Crystal record: Ru2AgCu4 (R3m)

This crystal was modelled from Pt2AgCu4 (R3m; itself made from Cu by substitution) by replacing Pt by Ru.

r2SCAN: meta-GGA DFT (VASP), gave the structure
SevenNet-0: machine-learned potential, relaxed for itself

Computing times, on virtual CPUs of a shared Intel Xeon server
Method | k-points | One run
r2SCAN (VASP) | 15×15×15 | 4.4 min on 16 CPUs
SevenNet-0 | n/a | under 1 s on 1 CPU
One run is the wall time to compute the 7-atom cell from scratch, at fixed geometry with those k-points, plus any analysis of its bands, orbitals and charges, which differs between methods.

The density of states is a broadened average over interpolated bands, and can be 20% or more from the value at the Fermi level itself.

Property | r2SCAN | SevenNet-0
Formation energy (eV/atom) | 0.257 | 0.252
Volume per atom (Å³) | 13.09 | 13.54
Bulk modulus (GPa) | n/a | 123
Density of states at E_F (states/eV per atom) | 0.80 | n/a

It has no band gap in r2SCAN, and the states at the Fermi level are mainly Ru d.

At 0 K, SevenNet-0 finds no imaginary vibration at the zone centre. In r2SCAN it is unstable against its elements.

The crystal is trigonal (R3m). Its primitive cell in extended XYZ format, in Å:
7
Lattice="1.321 2.2881 0 -1.321 2.2881 0 0 -1.5254 15.1588" pbc="T T T"
Cu 0 1.525 10.667
Cu 0 3.051 8.655
Cu 0 1.525 4.375
Cu 0 3.051 2.375
Ag 0 0 0.099
Ru 0 0 12.791
Ru 0 0 6.516